Relaxed structures: Cd3PtGa3Ge2

Hydrostatic pressure was applied to Cd3PtGa3Ge2. The atoms and the lattice relaxed at each pressure.

Cd3PtGa3Ge2 (P-62m), relaxed in PBEsol (Quantum ESPRESSO):
{"group": "P-62m", "cell": {"a": 7.029, "c": 3.924}, "sites": [["Cd", "3f", 0, 0.6062, 0], ["Ga", "3g", 0, 0.2489, 0.5], ["Ge", "2d", "1/3", "2/3", 0.5], ["Pt", "1a", 0, 0, 0]]}

Cd3PtGa3Ge2 (P-62m), relaxed in LAK (VASP):
{"group": "P-62m", "cell": {"a": 7.099, "c": 4.143}, "sites": [["Cd", "3f", 0, 0.6044, 0], ["Ga", "3g", 0, 0.2453, 0.5], ["Ge", "2d", "1/3", "2/3", 0.5], ["Pt", "1a", 0, 0, 0]]}

Cd3PtGa3Ge2 (P-62m), relaxed in MS-B86bl (VASP):
{"group": "P-62m", "cell": {"a": 7.078, "c": 3.965}, "sites": [["Cd", "3f", 0, 0.6073, 0], ["Ga", "3g", 0, 0.2486, 0.5], ["Ge", "2d", "1/3", "2/3", 0.5], ["Pt", "1a", 0, 0, 0]]}

Cd3PtGa3Ge2 (P-62m), at 3 GPa, relaxed in r2SCAN (VASP):
{"group": "P-62m", "cell": {"a": 6.903, "c": 4.021}, "sites": [["Cd", "3f", 0, 0.6008, 0], ["Ga", "3g", 0, 0.2474, 0.5], ["Ge", "2d", "1/3", "2/3", 0.5], ["Pt", "1a", 0, 0, 0]]}

Cd3PtGa3Ge2 (P-62m), at 3 GPa, relaxed in PBEsol (Quantum ESPRESSO):
{"group": "P-62m", "cell": {"a": 6.946, "c": 3.881}, "sites": [["Cd", "3f", 0, 0.6042, 0], ["Ga", "3g", 0, 0.2507, 0.5], ["Ge", "2d", "1/3", "2/3", 0.5], ["Pt", "1a", 0, 0, 0]]}

Cd3PtGa3Ge2 (P-62m), at 3 GPa, relaxed in LAK (VASP):
{"group": "P-62m", "cell": {"a": 7.003, "c": 4.097}, "sites": [["Cd", "3f", 0, 0.5995, 0], ["Ga", "3g", 0, 0.2453, 0.5], ["Ge", "2d", "1/3", "2/3", 0.5], ["Pt", "1a", 0, 0, 0]]}

Cd3PtGa3Ge2 (P-62m), at 3 GPa, relaxed in MS-B86bl (VASP):
{"group": "P-62m", "cell": {"a": 7.008, "c": 3.894}, "sites": [["Cd", "3f", 0, 0.6059, 0], ["Ga", "3g", 0, 0.2506, 0.5], ["Ge", "2d", "1/3", "2/3", 0.5], ["Pt", "1a", 0, 0, 0]]}

Cd3PtGa3Ge2 (P-62m), at 6 GPa, relaxed in r2SCAN (VASP):
{"group": "P-62m", "cell": {"a": 6.838, "c": 3.978}, "sites": [["Cd", "3f", 0, 0.5994, 0], ["Ga", "3g", 0, 0.2488, 0.5], ["Ge", "2d", "1/3", "2/3", 0.5], ["Pt", "1a", 0, 0, 0]]}

Cd3PtGa3Ge2 (P-62m), at 6 GPa, relaxed in PBEsol (Quantum ESPRESSO):
{"group": "P-62m", "cell": {"a": 6.879, "c": 3.844}, "sites": [["Cd", "3f", 0, 0.6028, 0], ["Ga", "3g", 0, 0.2521, 0.5], ["Ge", "2d", "1/3", "2/3", 0.5], ["Pt", "1a", 0, 0, 0]]}

Cd3PtGa3Ge2 (P-62m), at 6 GPa, relaxed in LAK (VASP):
{"group": "P-62m", "cell": {"a": 6.914, "c": 4.055}, "sites": [["Cd", "3f", 0, 0.5971, 0], ["Ga", "3g", 0, 0.2476, 0.5], ["Ge", "2d", "1/3", "2/3", 0.5], ["Pt", "1a", 0, 0, 0]]}

Cd3PtGa3Ge2 (P-62m), at 6 GPa, relaxed in MS-B86bl (VASP):
{"group": "P-62m", "cell": {"a": 6.947, "c": 3.853}, "sites": [["Cd", "3f", 0, 0.6041, 0], ["Ga", "3g", 0, 0.2506, 0.5], ["Ge", "2d", "1/3", "2/3", 0.5], ["Pt", "1a", 0, 0, 0]]}

Cd3PtGa3Ge2 (P-62m), at 9 GPa, relaxed in r2SCAN (VASP):
{"group": "P-62m", "cell": {"a": 6.786, "c": 3.938}, "sites": [["Cd", "3f", 0, 0.5983, 0], ["Ga", "3g", 0, 0.2501, 0.5], ["Ge", "2d", "1/3", "2/3", 0.5], ["Pt", "1a", 0, 0, 0]]}

Cd3PtGa3Ge2 (P-62m), at 9 GPa, relaxed in PBEsol (Quantum ESPRESSO):
{"group": "P-62m", "cell": {"a": 6.824, "c": 3.81}, "sites": [["Cd", "3f", 0, 0.6017, 0], ["Ga", "3g", 0, 0.2531, 0.5], ["Ge", "2d", "1/3", "2/3", 0.5], ["Pt", "1a", 0, 0, 0]]}

Cd3PtGa3Ge2 (P-62m), at 9 GPa, relaxed in LAK (VASP):
{"group": "P-62m", "cell": {"a": 6.835, "c": 4.028}, "sites": [["Cd", "3f", 0, 0.5936, 0], ["Ga", "3g", 0, 0.2444, 0.5], ["Ge", "2d", "1/3", "2/3", 0.5], ["Pt", "1a", 0, 0, 0]]}

Cd3PtGa3Ge2 (P-62m), at 9 GPa, relaxed in MS-B86bl (VASP):
{"group": "P-62m", "cell": {"a": 6.888, "c": 3.819}, "sites": [["Cd", "3f", 0, 0.6024, 0], ["Ga", "3g", 0, 0.2509, 0.5], ["Ge", "2d", "1/3", "2/3", 0.5], ["Pt", "1a", 0, 0, 0]]}
